Relaxed structures: ZrN

Films of ZrN with (110) faces were cut to different thicknesses. Each has the bulk's composition, and bare surfaces. The in-plane lattice was held at the bulk's, and all atoms relaxed.

The (110) surface of ZrN (Fm-3m), 11.2 Å film, relaxed in PBEsol (Quantum ESPRESSO):
14
Lattice="3.2183 0 0 0 4.5514 0 0 0 22.6393" pbc="T T F"
Zr 1.609 0 6.63
N 1.609 2.276 6.576
Zr 0 2.276 8.036
N 0 0 8.061
Zr 1.609 0 9.687
N 1.609 2.276 9.731
N 0 0 11.32
Zr 0 2.276 11.32
N 1.609 2.276 12.908
Zr 1.609 0 12.952
N 0 0 14.578
Zr 0 2.276 14.604
Zr 1.609 0 16.009
N 1.609 2.276 16.064
